Relaxed structures: CoNi3Si8

One point defect at a time was put into CoNi3Si8: Si vacancy; Co interstitial. The perfect cell has 24 atoms. Its lattice was held, and the atoms relaxed.

A neutral Co interstitial in CoNi3Si8 (Pm-3m), 24-atom cell, relaxed in PBE (VASP):
{"group": "I4mm", "cell": {"a": 7.647, "c": 10.814}, "sites": [["Co", "2a", 0, 0, 0.0148], ["Co", "4b", 0, 0.5, 0.0097], ["Ni", "2a", 0, 0, 0.5047], ["Ni", "2a", 0, 0, 0.749], ["Ni", "8c", 0.2494, 0.2494, 0.7606], ["Si", "8d", 0, 0.2494, 0.1352], ["Si", "8d", 0, 0.253, 0.8934], ["Si", "8d", 0, 0.2534, 0.3842], ["Si", "8d", 0, 0.2604, 0.6295]]}
